Relaxed structures: MnFeCoPd

In MnFeCoPd, every Fe atom was replaced by Ni or Pt. Each began in the structure of MnFeCoPd, and the atoms and the lattice relaxed within its symmetry.

MnPtCoPd (P4mm), spin-polarized, not the ground state, relaxed in PBEsol (VASP):
{"group": "P4mm", "cell": {"a": 2.721, "c": 7.307}, "sites": [["Co", "1b", 0.5, 0.5, 0.9999], ["Mn", "1b", 0.5, 0.5, 0.5007], ["Pd", "1a", 0, 0, 0.758], ["Pt", "1a", 0, 0, 0.2414]]}

MnPtCoPd (P4mm), held on the lattice of MnFeCoPd, spin-polarized, relaxed in PBEsol (VASP):
{"group": "P4mm", "cell": {"a": 2.726, "c": 6.493}, "sites": [["Co", "1b", 0.5, 0.5, 0.9976], ["Mn", "1b", 0.5, 0.5, 0.503], ["Pd", "1a", 0, 0, 0.7567], ["Pt", "1a", 0, 0, 0.2427]]}
